Relaxed structures: InAlPSb

One point defect at a time was put into InAlPSb: In-on-Al antisite (next to 3 P and 1 Sb); P vacancy (next to 4 Al); P vacancy (next to 3 Al and 1 In). The perfect cell has 32 atoms. Its lattice was held, and the atoms relaxed.

InAlPSb (R3m), relaxed in r2SCAN+D3(BJ)-ATM:
{"group": "R3m", "cell": {"a": 4.218, "c": 42.062}, "sites": [["Al", "3a", 0, 0, 0.2474], ["Al", "3a", 0, 0, 0.5092], ["In", "3a", 0, 0, 0.7512], ["In", "3a", 0, 0, 0.9899], ["P", "3a", 0, 0, 0.1911], ["P", "3a", 0, 0, 0.9294], ["Sb", "3a", 0, 0, 0.4464], ["Sb", "3a", 0, 0, 0.6852]]}

InAlPSb (R3m), relaxed in r2SCANh:
{"group": "R3m", "cell": {"a": 4.229, "c": 42.065}, "sites": [["Al", "3a", 0, 0, 0.4912], ["Al", "3a", 0, 0, 0.7524], ["In", "3a", 0, 0, 0.0097], ["In", "3a", 0, 0, 0.2488], ["P", "3a", 0, 0, 0.0703], ["P", "3a", 0, 0, 0.8088], ["Sb", "3a", 0, 0, 0.3148], ["Sb", "3a", 0, 0, 0.554]]}

InAlPSb (R3m), relaxed in HSE06:
{"group": "R3m", "cell": {"a": 4.237, "c": 42.084}, "sites": [["Al", "3a", 0, 0, 0.2476], ["Al", "3a", 0, 0, 0.5088], ["In", "3a", 0, 0, 0.7512], ["In", "3a", 0, 0, 0.9904], ["P", "3a", 0, 0, 0.1912], ["P", "3a", 0, 0, 0.9296], ["Sb", "3a", 0, 0, 0.446], ["Sb", "3a", 0, 0, 0.6851]]}

A neutral In-on-Al antisite (next to 3 P and 1 Sb) in InAlPSb (R3m), 32-atom cell, relaxed in r2SCAN:
{"group": "R3m", "cell": {"a": 8.469, "c": 42.217}, "sites": [["Al", "3a", 0, 0, 0.7476], ["Al", "9b", 0.0015, 0.5008, 0.0096], ["Al", "9b", 0.1676, 0.3353, 0.0813], ["In", "3a", 0, 0, 0.0081], ["In", "3a", 0, 0, 0.2515], ["In", "3a", 0, 0, 0.4899], ["In", "9b", 0.0066, 0.5033, 0.2506], ["In", "9b", 0.1671, 0.3342, 0.8234], ["P", "3a", 0, 0, 0.43], ["P", "3a", 0, 0, 0.6914], ["P", "9b", 0.1668, 0.3337, 0.7628], ["P", "9b", 0.1736, 0.3472, 0.0254], ["Sb", "3a", 0, 0, 0.1855], ["Sb", "3a", 0, 0, 0.9422], ["Sb", "9b", 0.0004, 0.5002, 0.9468], ["Sb", "9b", 0.0009, 0.5005, 0.1848]]}

A neutral In-on-Al antisite (next to 3 P and 1 Sb) in InAlPSb (R3m), 32-atom cell, relaxed in PBEsol:
{"group": "R3m", "cell": {"a": 8.433, "c": 42.013}, "sites": [["Al", "3a", 0, 0, 0.7477], ["Al", "9b", 0.0012, 0.5006, 0.0103], ["Al", "9b", 0.1675, 0.335, 0.0814], ["In", "3a", 0, 0, 0.0091], ["In", "3a", 0, 0, 0.2513], ["In", "3a", 0, 0, 0.4894], ["In", "9b", 0.0064, 0.5032, 0.2506], ["In", "9b", 0.167, 0.3339, 0.8228], ["P", "3a", 0, 0, 0.4296], ["P", "3a", 0, 0, 0.6912], ["P", "9b", 0.1668, 0.3337, 0.7624], ["P", "9b", 0.1738, 0.3476, 0.0252], ["Sb", "3a", 0, 0, 0.1854], ["Sb", "3a", 0, 0, 0.9428], ["Sb", "9b", 0.0006, 0.5003, 0.1848], ["Sb", "9b", 0.0007, 0.5004, 0.947]]}

A neutral In-on-Al antisite (next to 3 P and 1 Sb) in InAlPSb (R3m), 32-atom cell, relaxed in r2SCAN+D3(BJ)-ATM:
{"group": "R3m", "cell": {"a": 8.436, "c": 42.062}, "sites": [["Al", "3a", 0, 0, 0.2524], ["Al", "9b", 0.0019, 0.5009, 0.252], ["Al", "9b", 0.1673, 0.3346, 0.3236], ["In", "3a", 0, 0, 0.5102], ["In", "3a", 0, 0, 0.7485], ["In", "3a", 0, 0, 0.9919], ["In", "9b", 0.0009, 0.5005, 0.51], ["In", "9b", 0.1701, 0.3402, 0.0828], ["P", "3a", 0, 0, 0.3086], ["P", "3a", 0, 0, 0.5701], ["P", "9b", 0.0004, 0.5002, 0.5706], ["P", "9b", 0.0138, 0.5069, 0.308], ["Sb", "3a", 0, 0, 0.0578], ["Sb", "3a", 0, 0, 0.8144], ["Sb", "9b", 0.1669, 0.3337, 0.3864], ["Sb", "9b", 0.1671, 0.3343, 0.1485]]}

A neutral In-on-Al antisite (next to 3 P and 1 Sb) in InAlPSb (R3m), 32-atom cell, relaxed in r2SCANh:
{"group": "R3m", "cell": {"a": 8.458, "c": 42.065}, "sites": [["Al", "3a", 0, 0, 0.2477], ["Al", "9b", 0.0016, 0.5008, 0.5092], ["Al", "9b", 0.1675, 0.3351, 0.5815], ["In", "3a", 0, 0, 0.5078], ["In", "3a", 0, 0, 0.7513], ["In", "3a", 0, 0, 0.9902], ["In", "9b", 0.0066, 0.5033, 0.7506], ["In", "9b", 0.1669, 0.3338, 0.3237], ["P", "3a", 0, 0, 0.1914], ["P", "3a", 0, 0, 0.9301], ["P", "9b", 0.1668, 0.3336, 0.263], ["P", "9b", 0.1733, 0.3466, 0.5254], ["Sb", "3a", 0, 0, 0.442], ["Sb", "3a", 0, 0, 0.6853], ["Sb", "9b", 0.0008, 0.5004, 0.4465], ["Sb", "9b", 0.001, 0.5005, 0.6848]]}

A neutral In-on-Al antisite (next to 3 P and 1 Sb) in InAlPSb (R3m), 32-atom cell, relaxed in HSE06:
{"group": "R3m", "cell": {"a": 8.474, "c": 42.084}, "sites": [["Al", "3a", 0, 0, 0.2523], ["Al", "9b", 0.0017, 0.5009, 0.2518], ["Al", "9b", 0.1675, 0.335, 0.3241], ["In", "3a", 0, 0, 0.5098], ["In", "3a", 0, 0, 0.7487], ["In", "3a", 0, 0, 0.9922], ["In", "9b", 0.0004, 0.5002, 0.5096], ["In", "9b", 0.17, 0.3399, 0.0827], ["P", "3a", 0, 0, 0.3087], ["P", "3a", 0, 0, 0.5699], ["P", "9b", 0.0003, 0.5001, 0.5703], ["P", "9b", 0.0131, 0.5066, 0.308], ["Sb", "3a", 0, 0, 0.058], ["Sb", "3a", 0, 0, 0.8147], ["Sb", "9b", 0.1671, 0.3341, 0.3869], ["Sb", "9b", 0.1672, 0.3344, 0.1486]]}

A neutral P vacancy (next to 4 Al) in InAlPSb (R3m), 32-atom cell, relaxed in r2SCAN:
{"group": "R3m", "cell": {"a": 8.469, "c": 42.217}, "sites": [["Al", "3a", 0, 0, 0.2326], ["Al", "3a", 0, 0, 0.5096], ["Al", "9b", 0.0035, 0.5017, 0.5138], ["Al", "9b", 0.0052, 0.5026, 0.2477], ["In", "3a", 0, 0, 0.7519], ["In", "3a", 0, 0, 0.9894], ["In", "9b", 0.0035, 0.5017, 0.9877], ["In", "9b", 0.0047, 0.5023, 0.7521], ["P", "3a", 0, 0, 0.9291], ["P", "9b", 0.0012, 0.5006, 0.1917], ["P", "9b", 0.0046, 0.5023, 0.9272], ["Sb", "3a", 0, 0, 0.4463], ["Sb", "3a", 0, 0, 0.6841], ["Sb", "9b", 0.167, 0.3339, 0.7828], ["Sb", "9b", 0.1672, 0.3343, 0.019]]}

A neutral P vacancy (next to 4 Al) in InAlPSb (R3m), 32-atom cell, relaxed in PBEsol:
{"group": "R3m", "cell": {"a": 8.433, "c": 42.013}, "sites": [["Al", "3a", 0, 0, 0.2284], ["Al", "3a", 0, 0, 0.5104], ["Al", "9b", 0.0073, 0.5037, 0.2471], ["Al", "9b", 0.1726, 0.3451, 0.8502], ["In", "3a", 0, 0, 0.7537], ["In", "3a", 0, 0, 0.9881], ["In", "9b", 0.001, 0.5005, 0.9866], ["In", "9b", 0.0073, 0.5036, 0.752], ["P", "3a", 0, 0, 0.9279], ["P", "9b", 0.0009, 0.5004, 0.1908], ["P", "9b", 0.0057, 0.5029, 0.9263], ["Sb", "3a", 0, 0, 0.4461], ["Sb", "3a", 0, 0, 0.6854], ["Sb", "9b", 0.1672, 0.3344, 0.0187], ["Sb", "9b", 0.1686, 0.3371, 0.7847]]}

A neutral P vacancy (next to 4 Al) in InAlPSb (R3m), 32-atom cell, relaxed in r2SCAN+D3(BJ)-ATM:
{"group": "R3m", "cell": {"a": 8.436, "c": 42.062}, "sites": [["Al", "3a", 0, 0, 0.4903], ["Al", "3a", 0, 0, 0.7678], ["Al", "9b", 0.1675, 0.335, 0.8193], ["Al", "9b", 0.1693, 0.3386, 0.0857], ["In", "3a", 0, 0, 0.0107], ["In", "3a", 0, 0, 0.248], ["In", "9b", 0.1685, 0.3369, 0.3457], ["In", "9b", 0.1691, 0.3382, 0.5813], ["P", "3a", 0, 0, 0.071], ["P", "9b", 0.1673, 0.3346, 0.1417], ["P", "9b", 0.1693, 0.3385, 0.4063], ["Sb", "3a", 0, 0, 0.3159], ["Sb", "3a", 0, 0, 0.5536], ["Sb", "9b", 0.001, 0.5005, 0.5503], ["Sb", "9b", 0.001, 0.5005, 0.3143]]}

A neutral P vacancy (next to 3 Al and 1 In) in InAlPSb (R3m), 32-atom cell, spin-polarized, relaxed in r2SCAN:
{"group": "R3m", "cell": {"a": 8.469, "c": 42.217}, "sites": [["Al", "3a", 0, 0, 0.2501], ["Al", "3a", 0, 0, 0.5098], ["Al", "9b", 0.0225, 0.5112, 0.2514], ["Al", "9b", 0.1669, 0.3339, 0.8452], ["In", "3a", 0, 0, 0.7541], ["In", "3a", 0, 0, 0.9369], ["In", "9b", 0.0029, 0.5015, 0.7487], ["In", "9b", 0.0137, 0.5068, 0.9944], ["P", "3a", 0, 0, 0.1939], ["P", "9b", 0.0004, 0.5002, 0.9332], ["P", "9b", 0.0017, 0.5009, 0.194], ["Sb", "3a", 0, 0, 0.4451], ["Sb", "3a", 0, 0, 0.6879], ["Sb", "9b", 0.0652, 0.5326, 0.6826], ["Sb", "9b", 0.1702, 0.3403, 0.7816]]}

A neutral P vacancy (next to 3 Al and 1 In) in InAlPSb (R3m), 32-atom cell, spin-polarized, relaxed in PBEsol:
{"group": "R3m", "cell": {"a": 8.433, "c": 42.013}, "sites": [["Al", "3a", 0, 0, 0.2501], ["Al", "3a", 0, 0, 0.5105], ["Al", "9b", 0.0186, 0.5093, 0.2519], ["Al", "9b", 0.1667, 0.3334, 0.8455], ["In", "3a", 0, 0, 0.7541], ["In", "3a", 0, 0, 0.9427], ["In", "9b", 0.0024, 0.5012, 0.7478], ["In", "9b", 0.0157, 0.5079, 0.9942], ["P", "3a", 0, 0, 0.1936], ["P", "9b", 0.0001, 0.5001, 0.1942], ["P", "9b", 0.0011, 0.5005, 0.933], ["Sb", "3a", 0, 0, 0.4449], ["Sb", "3a", 0, 0, 0.6877], ["Sb", "9b", 0.0703, 0.5351, 0.6813], ["Sb", "9b", 0.1712, 0.3423, 0.7813]]}

A neutral P vacancy (next to 3 Al and 1 In) in InAlPSb (R3m), 32-atom cell, spin-polarized, relaxed in r2SCAN+D3(BJ)-ATM:
{"group": "R3m", "cell": {"a": 8.436, "c": 42.062}, "sites": [["Al", "3a", 0, 0, 0.4901], ["Al", "3a", 0, 0, 0.7499], ["Al", "9b", 0.0005, 0.5003, 0.4881], ["Al", "9b", 0.1775, 0.355, 0.0818], ["In", "3a", 0, 0, 0.062], ["In", "3a", 0, 0, 0.246], ["In", "9b", 0.1681, 0.3362, 0.5848], ["In", "9b", 0.1738, 0.3476, 0.339], ["P", "3a", 0, 0, 0.8062], ["P", "9b", 0.167, 0.334, 0.4003], ["P", "9b", 0.1674, 0.3347, 0.1393], ["Sb", "3a", 0, 0, 0.3122], ["Sb", "3a", 0, 0, 0.5549], ["Sb", "9b", 0.0072, 0.5036, 0.5517], ["Sb", "9b", 0.1997, 0.3995, 0.651]]}

A neutral P vacancy (next to 3 Al and 1 In) in InAlPSb (R3m), 32-atom cell, spin-polarized, relaxed in r2SCANh:
{"group": "R3m", "cell": {"a": 8.458, "c": 42.065}, "sites": [["Al", "3a", 0, 0, 0.0092], ["Al", "3a", 0, 0, 0.7499], ["Al", "9b", 0.0263, 0.5131, 0.7512], ["Al", "9b", 0.1673, 0.3346, 0.3446], ["In", "3a", 0, 0, 0.254], ["In", "3a", 0, 0, 0.4387], ["In", "9b", 0.0035, 0.5018, 0.2489], ["In", "9b", 0.0147, 0.5074, 0.4951], ["P", "3a", 0, 0, 0.6937], ["P", "9b", 0.001, 0.5005, 0.4335], ["P", "9b", 0.0015, 0.5007, 0.6938], ["Sb", "3a", 0, 0, 0.1879], ["Sb", "3a", 0, 0, 0.9446], ["Sb", "9b", 0.0642, 0.5321, 0.1827], ["Sb", "9b", 0.1698, 0.3395, 0.2812]]}

A neutral P vacancy (next to 3 Al and 1 In) in InAlPSb (R3m), 32-atom cell, spin-polarized, relaxed in HSE06:
{"group": "R3m", "cell": {"a": 8.474, "c": 42.084}, "sites": [["Al", "3a", 0, 0, 0.4908], ["Al", "3a", 0, 0, 0.7502], ["Al", "9b", 0.0012, 0.5006, 0.4887], ["Al", "9b", 0.1798, 0.3597, 0.0822], ["In", "3a", 0, 0, 0.0601], ["In", "3a", 0, 0, 0.2459], ["In", "9b", 0.1687, 0.3374, 0.5844], ["In", "9b", 0.1739, 0.3478, 0.3383], ["P", "3a", 0, 0, 0.8064], ["P", "9b", 0.1672, 0.3345, 0.4], ["P", "9b", 0.1674, 0.3348, 0.1395], ["Sb", "3a", 0, 0, 0.3121], ["Sb", "3a", 0, 0, 0.5555], ["Sb", "9b", 0.0062, 0.5031, 0.5522], ["Sb", "9b", 0.1993, 0.3986, 0.6508]]}
